Magnetic moments of ErSmMn3Co14 (R3m)

The starting structure is that of GdSmCo17 (R3m), with the Co on one of its sites replaced by Mn, and Gd replaced by Er.

VASP relaxed the atoms and the lattice in PBE, with PBE PAW potentials (Mn_pv, Co, Sm_3, Er_3), a 520 eV cutoff, Gaussian smearing of 0.1 eV and 4×4×4 k-points along the computed cell's own vectors. The spins are collinear and spin–orbit coupling is left out, so no moment has an orbital part. An atom's moment is the part within a sphere round it, so the atoms' moments needn't add up to the cell's. In a test, such moments on V to Ni lay typically 0.2 to 0.4 μB from measured ordered moments.

Computing times, on virtual CPUs of a shared Intel Xeon server
Method | k-points | Work | Runs | Total CPU time
PBE (VASP) | 4×4×4 | 1 cell of 19 atoms, relaxed | 2 | 59 min
A total includes any relaxation, mostly from another method's geometry, and further runs for band edges, spin states, other properties or references, whose cells and meshes can differ.

The 4f electrons of Sm are frozen in the core, as in Sm³⁺, so no computed moment includes theirs. By Hund's rules the free ion has 0.71 μB, from spin and orbit together, and a crystal's field can lower that. The 4f electrons of Er are frozen in the core, as in Er³⁺, so no computed moment includes theirs. By Hund's rules the free ion has 9 μB, from spin and orbit together, and a crystal's field can lower that. The PBE formation energy is against the pure elements, each relaxed by the same method, and has no fitted corrections. In a test on known compounds, such values lay typically 0.05 eV per atom from measured enthalpies, and over 0.18 in one case of ten. It doesn't show whether the crystal is stable against other compounds.

The crystal is trigonal, R3m (No. 160, hexagonal axes), with a = 8.433 Å, c = 12.149 Å. These and the sites are of the conventional cell, and the computed one has 19 atoms.

Element | Site | Position | Spin moment in PBE, without the 4f electrons of Sm and Er (μB)
Mn | 9b | 0.5020, 0.0040, 0.1522 | 3.01
Co | 18c | 0.0000, 0.2816, 0.0001 | 1.55
Co | 9b | 0.1625, 0.3250, 0.1819 | 1.50
Co | 9b | 0.3281, 0.1641, 0.1663 | 1.53
Co | 3a | 0, 0, 0.9038 | 1.64
Co | 3a | 0, 0, 0.0952 | 1.61
Sm | 3a | 0, 0, 0.3436 | −0.20
Er | 3a | 0, 0, 0.6558 | −0.38

Property | Method and value
Net spin moment of the 19-atom cell, without the 4f electrons of Sm and Er | PBE gives 29.82 μB
Formation energy | PBE gives −0.055 eV/atom
Volume | PBE gives 13.13 Å³ per atom

In PBE the state given has antiparallel spins that don't cancel, and no gap or one of under 0.1 eV. Its spins started with sizes of 4 μB on Mn and 2.5 μB on Co. The crystal was relaxed from a start with parallel spins. No other order was tried, so the true one is left open. The relaxation kept the symmetry of the atoms and their starting spins. Any distortions of under 0.02 Å were then averaged out.